Relaxed structures: ZnF2

In ZnF2, one Zn atom in 16 was replaced by Al or Hg. All runs used one cell of 48 atoms, in which the atoms and the lattice relaxed.

ZnF2 (P42/mnm), relaxed in r2SCAN+D3(BJ)-ATM:
{"group": "P4_2/mnm", "cell": {"a": 4.693, "c": 3.123}, "sites": [["F", "4f", 0.1969, 0.8031, 0.5], ["Zn", "2a", 0, 0, 0]]}

Al substituting for Zn in ZnF2 (P42/mnm), 1 in 16, relaxed in r2SCAN:
{"group": "Fmmm", "cell": {"a": 12.515, "b": 13.287, "c": 13.351}, "sites": [["Al", "4b", 0, 0, 0.5], ["F", "8h", 0, 0.1374, 0.5], ["F", "8h", 0, 0.155, 0], ["F", "16k", 0.25, 0.0971, 0.25], ["F", "16m", 0, 0.0984, 0.2493], ["F", "16n", 0.1086, 0, 0.4078], ["F", "16n", 0.1255, 0, 0.0977], ["F", "16o", 0.2474, 0.1495, 0.5], ["F", "32p", 0.125, 0.2482, 0.3495], ["Zn", "4a", 0, 0, 0], ["Zn", "8c", 0, 0.25, 0.25], ["Zn", "8f", 0.25, 0.25, 0.25], ["Zn", "8g", 0.25, 0, 0], ["Zn", "16n", 0.1242, 0, 0.2489], ["Zn", "16o", 0.1256, 0.2496, 0]]}

Al substituting for Zn in ZnF2 (P42/mnm), 1 in 16, relaxed in PBE:
{"group": "Fmmm", "cell": {"a": 12.702, "b": 13.557, "c": 13.641}, "sites": [["Al", "4b", 0, 0, 0.5], ["F", "8h", 0, 0.1366, 0.5], ["F", "8h", 0, 0.1566, 0], ["F", "16k", 0.25, 0.0965, 0.25], ["F", "16m", 0, 0.0979, 0.2489], ["F", "16n", 0.1083, 0, 0.4086], ["F", "16n", 0.1254, 0, 0.0969], ["F", "16o", 0.2475, 0.1498, 0.5], ["F", "32p", 0.125, 0.2483, 0.3491], ["Zn", "4a", 0, 0, 0], ["Zn", "8c", 0, 0.25, 0.25], ["Zn", "8f", 0.25, 0.25, 0.25], ["Zn", "8g", 0.2496, 0, 0.5], ["Zn", "16n", 0.1241, 0, 0.2479], ["Zn", "16o", 0.1257, 0.2498, 0.5]]}

Al substituting for Zn in ZnF2 (P42/mnm), 1 in 16, relaxed in r2SCAN+D3(BJ)-ATM:
{"group": "Fmmm", "cell": {"a": 12.499, "b": 13.257, "c": 13.318}, "sites": [["Al", "4b", 0, 0, 0.5], ["F", "8h", 0, 0.1375, 0.5], ["F", "8h", 0, 0.1549, 0], ["F", "16k", 0.25, 0.0972, 0.25], ["F", "16m", 0, 0.0985, 0.2493], ["F", "16n", 0.1086, 0, 0.4077], ["F", "16n", 0.1255, 0, 0.0978], ["F", "16o", 0.2474, 0.1495, 0.5], ["F", "32p", 0.125, 0.2482, 0.3495], ["Zn", "4a", 0, 0, 0], ["Zn", "8c", 0, 0.25, 0.25], ["Zn", "8f", 0.25, 0.25, 0.25], ["Zn", "8g", 0.25, 0, 0], ["Zn", "16n", 0.1242, 0, 0.249], ["Zn", "16o", 0.1256, 0.2495, 0]]}

Hg substituting for Zn in ZnF2 (P42/mnm), 1 in 16, relaxed in r2SCAN:
{"group": "Fmmm", "cell": {"a": 12.639, "b": 13.378, "c": 13.427}, "sites": [["F", "8i", 0, 0, 0.1473], ["F", "8i", 0, 0, 0.3337], ["F", "16j", 0.25, 0.25, 0.0996], ["F", "16m", 0, 0.2454, 0.4026], ["F", "16n", 0.2485, 0, 0.3477], ["F", "16o", 0.1228, 0.0988, 0], ["F", "16o", 0.1424, 0.1041, 0.5], ["F", "32p", 0.1247, 0.1521, 0.247], ["Hg", "4b", 0, 0, 0.5], ["Zn", "4a", 0, 0, 0], ["Zn", "8c", 0, 0.25, 0.25], ["Zn", "8f", 0.25, 0.25, 0.25], ["Zn", "8g", 0.2442, 0, 0], ["Zn", "16n", 0.1266, 0, 0.2439], ["Zn", "16o", 0.1263, 0.248, 0]]}

Hg substituting for Zn in ZnF2 (P42/mnm), 1 in 16, relaxed in PBE:
{"group": "Fmmm", "cell": {"a": 12.825, "b": 13.657, "c": 13.71}, "sites": [["F", "8i", 0, 0, 0.1473], ["F", "8i", 0, 0, 0.3332], ["F", "16j", 0.25, 0.25, 0.0989], ["F", "16m", 0, 0.2463, 0.4033], ["F", "16n", 0.249, 0, 0.347], ["F", "16o", 0.1232, 0.0982, 0], ["F", "16o", 0.1415, 0.1033, 0.5], ["F", "32p", 0.1247, 0.1528, 0.2474], ["Hg", "4b", 0, 0, 0.5], ["Zn", "4a", 0, 0, 0], ["Zn", "8c", 0, 0.25, 0.25], ["Zn", "8f", 0.25, 0.25, 0.25], ["Zn", "8g", 0.2445, 0, 0], ["Zn", "16n", 0.1265, 0, 0.2439], ["Zn", "16o", 0.1262, 0.2479, 0]]}

Hg substituting for Zn in ZnF2 (P42/mnm), 1 in 16, relaxed in r2SCAN+D3(BJ)-ATM:
{"group": "Fmmm", "cell": {"a": 12.622, "b": 13.347, "c": 13.393}, "sites": [["F", "8i", 0, 0, 0.1472], ["F", "8i", 0, 0, 0.3338], ["F", "16j", 0.25, 0.25, 0.0997], ["F", "16m", 0, 0.2453, 0.4026], ["F", "16n", 0.2484, 0, 0.3478], ["F", "16o", 0.1228, 0.0989, 0], ["F", "16o", 0.1425, 0.1042, 0.5], ["F", "32p", 0.1247, 0.1521, 0.247], ["Hg", "4b", 0, 0, 0.5], ["Zn", "4a", 0, 0, 0], ["Zn", "8c", 0, 0.25, 0.25], ["Zn", "8f", 0.25, 0.25, 0.25], ["Zn", "8g", 0.2441, 0, 0], ["Zn", "16n", 0.1267, 0, 0.2439], ["Zn", "16o", 0.1263, 0.248, 0]]}
